Crystal record: Sc2B3N5 (Imm2)

Sc2B3N5 was built from Sc2Al3N5 (Imm2; itself made from AlN by substitution) by replacing Al by B.

Method
Structure relaxed by r2SCAN in our DFT code. Also run on that structure: the hybrid HSE06 (our DFT code). Relaxed separately: PBEsol (our DFT code) and the machine-learned potential MACE-MPA-0.

Computing times, on virtual CPUs of a shared AMD EPYC server
Method | k-points | One run
r2SCAN (our DFT code) | 7×7×7 | 44 s on 1 CPU
PBEsol (our DFT code) | 7×7×7 | 35 s on 1 CPU
r2SCAN+SOC (our DFT code) | 7×7×7 | 81 s on 1 CPU
TASK (VASP) | 7×7×7 | not given
HSE06 (our DFT code) | 4×4×4 | 55 s on 1 CPU
TPSSh (VASP) | 4×4×4 | not given
MACE-MPA-0 | n/a | under 1 s on 1 CPU
One run is the wall time to compute the 10-atom cell from scratch, at fixed geometry with those k-points, plus any analysis of its bands, orbitals and charges, which differs between methods.

The cell's proportions changed by 27% as it relaxed.

Properties
Property | r2SCAN | HSE06 | PBEsol | MACE-MPA-0
Band gap (eV) | 0.00 | 0.56 | 0.00 | n/a
Formation energy (eV/atom) | −1.166 | n/a | −1.155 | −1.107
Volume per atom (Å³) | 8.24 | n/a | 8.14 | 8.33
Bulk modulus (GPa) | n/a | n/a | 260 | 233
Shear modulus (GPa) | n/a | n/a | 130 | 150
Debye temperature from elasticity (K) | n/a | n/a | 948 | 1018
Highest TO phonon at Γ (cm⁻¹) | n/a | n/a | 1099 | 1080

It has no band gap in r2SCAN.

Stability
At 0 K, PBEsol finds no imaginary vibration at the zone centre.

Structure
The crystal is orthorhombic (Imm2). Its primitive cell in extended XYZ format, in Å:
10
Lattice="-2.8184 0 0 0 0 -3.4857 1.4092 -8.3907 -1.7428" pbc="T T T"
N -1.409 0 -0.803
N 0 -1.213 -2.544
N -1.409 -2.987 -1.306
N 0 -5.404 -3.049
N -1.409 -7.178 -4.287
B 0 0 -3.436
B -1.409 -1.292 -1.751
B 0 -7.099 -3.494
Sc 0 -3.131 -3.171
Sc -1.409 -5.26 -1.428

Sc has 6 N at 2.02 to 2.34 Å; B has 4 N at 1.51 to 1.75 Å.